Relaxed structures: Ga2AlNAs2

In Ga2AlNAs2, one Ga atom in 10 was replaced by Zn, Ge or Pb. All runs used one cell of 30 atoms, in which the atoms and the lattice relaxed.

Ga2AlNAs2 (I-4m2), relaxed in LDA (CP2K):
{"group": "I-4m2", "cell": {"a": 3.71, "c": 15.686}, "sites": [["Al", "2a", 0, 0, 0], ["As", "4f", 0, 0.5, 0.5945], ["Ga", "4e", 0, 0, 0.3105], ["N", "2c", 0, 0.5, 0.25]]}

Zn substituting for Ga in Ga2AlNAs2 (I-4m2), 1 in 10, relaxed in PBEsol (VASP):
30
Lattice="-7.2934 3.7579 0 -3.6469 -7.5159 0 -1.8232 5.6369 8.027" pbc="T T T"
Al -7.284 -3.767 0.03
Al -3.619 -3.781 0.006
Al -3.675 0.023 0.006
Al -7.303 3.767 0.03
As -3.718 -5.635 1.506
As -7.304 -1.867 1.497
As -3.647 -1.879 1.473
As -7.283 1.867 1.497
As -3.575 1.877 1.506
Ga -9.156 -1.88 3.055
Ga -5.466 -1.853 3.076
Ga -9.121 1.853 3.076
Ga -5.431 1.88 3.055
Zn -1.823 1.879 3.184
N -5.475 -3.633 4.032
N -9.131 -0.015 4.006
N -5.456 0.015 4.006
N -9.112 3.633 4.032
N -5.47 3.758 3.995
Ga -10.976 0.029 4.984
Ga -7.293 0 4.987
Ga -3.611 -0.029 4.984
Ga -7.309 3.724 4.967
Ga -3.631 3.792 4.967
As -3.633 1.887 6.441
As -7.307 5.629 6.441
As -10.94 1.879 6.518
As -7.279 1.873 6.494
As -3.661 5.643 6.494
Al -9.117 5.637 8.018

Zn substituting for Ga in Ga2AlNAs2 (I-4m2), 1 in 10, relaxed in LDA (CP2K):
30
Lattice="-7.2506 3.7274 0 -3.6252 -7.4544 0 -1.8127 5.5909 7.9543" pbc="T T T"
Al -3.601 -3.751 0.006
Al -7.242 -3.739 0.027
Al -3.65 0.024 0.006
Al -0.009 0.012 0.027
As -3.705 -5.589 1.487
As -7.261 -1.854 1.474
As -3.625 -1.864 1.452
As -7.24 1.854 1.474
As -3.546 1.862 1.487
Ga -9.104 -1.865 3.012
Ga -5.435 -1.843 3.037
Ga -9.067 1.843 3.037
Ga -5.397 1.865 3.012
Zn -1.813 1.864 3.159
N -5.442 -3.616 3.994
N -9.076 -0.013 3.968
N -5.425 0.014 3.968
N -9.059 3.616 3.994
N -5.438 3.727 3.957
Ga -10.908 0.026 4.949
Ga -7.251 0 4.948
Ga -3.594 -0.026 4.949
Ga -7.264 3.696 4.932
Ga -3.612 3.759 4.932
As -7.237 1.858 6.444
As -3.614 1.872 6.397
As -7.262 5.583 6.397
As -3.639 5.597 6.444
As -10.876 1.864 6.467
Al -9.063 5.591 7.944

Ge substituting for Ga in Ga2AlNAs2 (I-4m2), 1 in 10, relaxed in PBEsol (VASP):
30
Lattice="-7.4684 3.7699 0 -3.7354 -7.542 0 -1.8665 5.656 7.8869" pbc="T T T"
Al -3.757 -3.753 0
Al -7.469 -0.001 0.007
Al -3.712 -0.019 0
As -3.734 -5.659 1.49
As -7.485 -1.885 1.498
As -3.735 -1.886 1.509
As -7.453 1.883 1.498
As -3.736 1.888 1.49
Ga -9.336 -1.902 3.025
Ga -5.61 -1.837 3.01
Ga -9.328 1.836 3.01
Ga -5.601 1.9 3.025
Ge -1.867 1.885 3.02
N -5.598 -3.792 3.925
N -9.33 -0.039 3.944
N -5.607 0.037 3.944
N -9.34 3.79 3.925
N -5.601 3.77 3.948
Ga -11.185 -0.013 4.888
Ga -7.469 -0.001 4.885
Ga -3.753 0.011 4.888
Ga -7.459 3.784 4.892
Ga -3.744 3.756 4.892
As -11.203 1.884 6.366
As -7.478 1.888 6.365
As -3.742 1.88 6.396
As -7.46 5.66 6.396
As -3.724 5.652 6.365
Al -9.332 1.902 7.879
Al -1.87 5.638 7.879

Ge substituting for Ga in Ga2AlNAs2 (I-4m2), 1 in 10, relaxed in LDA (CP2K):
30
Lattice="-7.4141 3.7413 0 -3.7063 -7.4812 0 -1.8539 5.6113 7.8263" pbc="T T T"
Al -3.735 -3.72 0.002
Al -7.414 0.001 0.011
Al -3.678 -0.02 0.002
As -3.709 -5.613 1.473
As -7.431 -1.872 1.478
As -3.707 -1.87 1.492
As -7.396 1.873 1.478
As -3.704 1.872 1.473
Ga -9.267 -1.883 2.995
Ga -5.57 -1.829 2.979
Ga -9.258 1.83 2.979
Ga -5.56 1.885 2.995
Ge -1.854 1.871 2.975
N -5.557 -3.799 3.889
N -9.261 -0.032 3.914
N -5.567 0.034 3.914
N -5.561 3.741 3.918
N -9.27 3.8 3.889
Ga -11.101 -0.017 4.857
Ga -7.414 0.001 4.855
Ga -3.726 0.018 4.857
Ga -3.719 3.718 4.863
Ga -7.403 3.764 4.863
As -11.121 1.871 6.32
As -7.427 1.878 6.321
As -3.695 5.604 6.321
As -3.719 1.864 6.366
As -7.403 5.618 6.366
Al -9.265 1.886 7.816
Al -1.856 5.596 7.816

Pb substituting for Ga in Ga2AlNAs2 (I-4m2), 1 in 10, relaxed in PBEsol (VASP):
30
Lattice="-7.4626 3.8173 0 -3.7337 -7.6392 0 -1.8645 5.7282 7.9616" pbc="T T T"
Al -7.44 -3.745 0.016
Al -7.488 3.741 0.016
As -11.007 -1.914 1.348
As -3.92 1.91 1.348
As -7.434 -1.872 1.528
As -3.732 -1.911 1.474
As -7.493 1.868 1.528
Ga -5.57 -1.742 3.048
Ga -9.357 1.738 3.048
Ga -9.313 -1.949 3.062
Ga -5.614 1.946 3.062
Pb -1.865 1.909 3.067
N -9.342 -0.089 3.994
N -5.586 0.085 3.994
N -5.597 3.818 3.989
N -5.578 -3.437 4.082
N -9.35 3.433 4.082
Ga -3.728 -0.064 4.977
Ga -7.464 -0.002 4.951
Ga -11.2 0.06 4.977
Ga -7.491 3.724 4.953
Ga -3.702 3.911 4.953
As -3.677 1.936 6.352
As -7.516 5.7 6.352
As -11.195 1.907 6.505
As -7.44 1.871 6.465
As -3.754 5.765 6.465
Al -5.535 1.948 7.906
Al -5.658 5.687 7.906
Al -9.328 5.726 7.956

Pb substituting for Ga in Ga2AlNAs2 (I-4m2), 1 in 10, relaxed in r2SCAN (VASP):
30
Lattice="-7.4997 3.8201 0 -3.752 -7.6444 0 -1.8738 5.7322 7.9492" pbc="T T T"
Al -7.481 -3.755 0.008
Al -7.52 3.751 0.008
As -11.072 -1.915 1.344
As -3.929 1.912 1.344
As -7.469 -1.878 1.512
As -3.751 -1.912 1.472
As -7.532 1.875 1.512
Ga -9.353 -1.946 3.032
Ga -5.604 -1.754 3.029
Ga -9.397 1.751 3.029
Ga -5.648 1.943 3.032
Pb -1.875 1.91 3.066
N -9.384 -0.082 3.985
N -5.617 0.078 3.985
N -5.625 3.821 3.977
N -5.61 -3.451 4.081
N -9.391 3.448 4.081
Ga -3.751 -0.062 4.975
Ga -7.501 -0.002 4.962
Ga -11.25 0.059 4.975
Ga -7.52 3.731 4.959
Ga -3.729 3.91 4.959
As -3.703 1.934 6.359
As -7.546 5.707 6.359
As -11.25 1.908 6.497
As -7.477 1.876 6.467
As -3.772 5.765 6.467
Al -5.57 1.948 7.899
Al -9.374 5.731 7.938
Al -5.679 5.693 7.899

Pb substituting for Ga in Ga2AlNAs2 (I-4m2), 1 in 10, relaxed in LDA (CP2K):
30
Lattice="-7.412 3.7884 0 -3.7081 -7.5808 0 -1.8519 5.6846 7.8859" pbc="T T T"
Al -7.389 -3.724 0.017
Al -7.436 3.72 0.017
As -10.963 -1.898 1.351
As -3.863 1.895 1.351
As -7.39 -1.859 1.501
As -3.707 -1.896 1.452
As -7.435 1.856 1.501
Ga -9.251 -1.932 3.021
Ga -5.536 -1.735 3.004
Ga -9.29 1.732 3.004
Ga -5.575 1.929 3.021
Pb -1.853 1.895 3.033
N -5.559 3.789 3.95
N -5.543 -3.435 4.03
N -9.276 -0.084 3.954
N -5.549 0.081 3.954
N -9.283 3.431 4.03
Ga -3.704 -0.06 4.935
Ga -7.413 -0.002 4.909
Ga -11.121 0.056 4.935
Ga -7.434 3.704 4.913
Ga -3.684 3.874 4.913
As -3.659 1.917 6.308
As -7.458 5.66 6.308
As -7.393 1.859 6.409
As -3.725 5.719 6.409
As -11.119 1.893 6.451
Al -5.508 1.928 7.836
Al -5.61 5.649 7.836
Al -9.265 5.683 7.877
